Relaxed structures: W2S3Se

The amount of V in W2S3Se was varied, by putting it in place of one W atom (site 2 of 4) in cells of 36 and 12 atoms. In each cell the atoms and the lattice relaxed.

W2S3Se (P3m1), relaxed in PBE+D3(BJ) (VASP):
{"group": "P3m1", "cell": {"a": 3.184, "c": 24.583}, "sites": [["S", "1b", "1/3", "2/3", 0.3102], ["S", "1b", "1/3", "2/3", 0.8105], ["S", "1b", "1/3", "2/3", 0.9378], ["S", "1c", "2/3", "1/3", 0.0561], ["S", "1c", "2/3", "1/3", 0.5647], ["S", "1c", "2/3", "1/3", 0.692], ["Se", "1b", "1/3", "2/3", 0.4439], ["Se", "1c", "2/3", "1/3", 0.1897], ["W", "1b", "1/3", "2/3", 0.1192], ["W", "1b", "1/3", "2/3", 0.6283], ["W", "1c", "2/3", "1/3", 0.3734], ["W", "1c", "2/3", "1/3", 0.8741]]}

V substituting for W (site 2 of 4) in W2S3Se (P3m1), 8.33% V, spin-polarized, relaxed in PBE+D3(BJ) (VASP):
{"group": "P31m", "cell": {"a": 5.519, "c": 24.364}, "sites": [["S", "1a", 0, 0, 0.0575], ["S", "1a", 0, 0, 0.5631], ["S", "1a", 0, 0, 0.6914], ["S", "2b", "1/3", "2/3", 0.0575], ["S", "2b", "1/3", "2/3", 0.563], ["S", "2b", "1/3", "2/3", 0.6914], ["S", "3c", 0, 0.6667, 0.8108], ["S", "3c", 0, 0.6667, 0.939], ["S", "3c", 0, 0.6741, 0.3101], ["Se", "1a", 0, 0, 0.1921], ["Se", "2b", "1/3", "2/3", 0.1922], ["Se", "3c", 0, 0.6736, 0.4413], ["V", "1a", 0, 0, 0.3717], ["W", "1a", 0, 0, 0.8749], ["W", "2b", "1/3", "2/3", 0.3714], ["W", "2b", "1/3", "2/3", 0.8749], ["W", "3c", 0, 0.6665, 0.1211], ["W", "3c", 0, 0.6666, 0.6272]]}

V substituting for W (site 2 of 4) in W2S3Se (P3m1), 25% V, spin-polarized, relaxed in PBE+D3(BJ) (VASP):
12
Lattice="3.1815 0 0 -1.5907 2.7552 0 0 0 24.326" pbc="T T T"
S 1.591 0.918 1.408
W 0 1.837 2.959
Se 1.591 0.918 4.694
S 0 1.837 7.595
V 1.591 0.918 9.023
Se 0 1.837 10.687
S 1.591 0.918 13.683
W 0 1.837 15.249
S 1.591 0.918 16.812
S 0 1.837 19.718
W 1.591 0.918 21.282
S 0 1.837 22.846
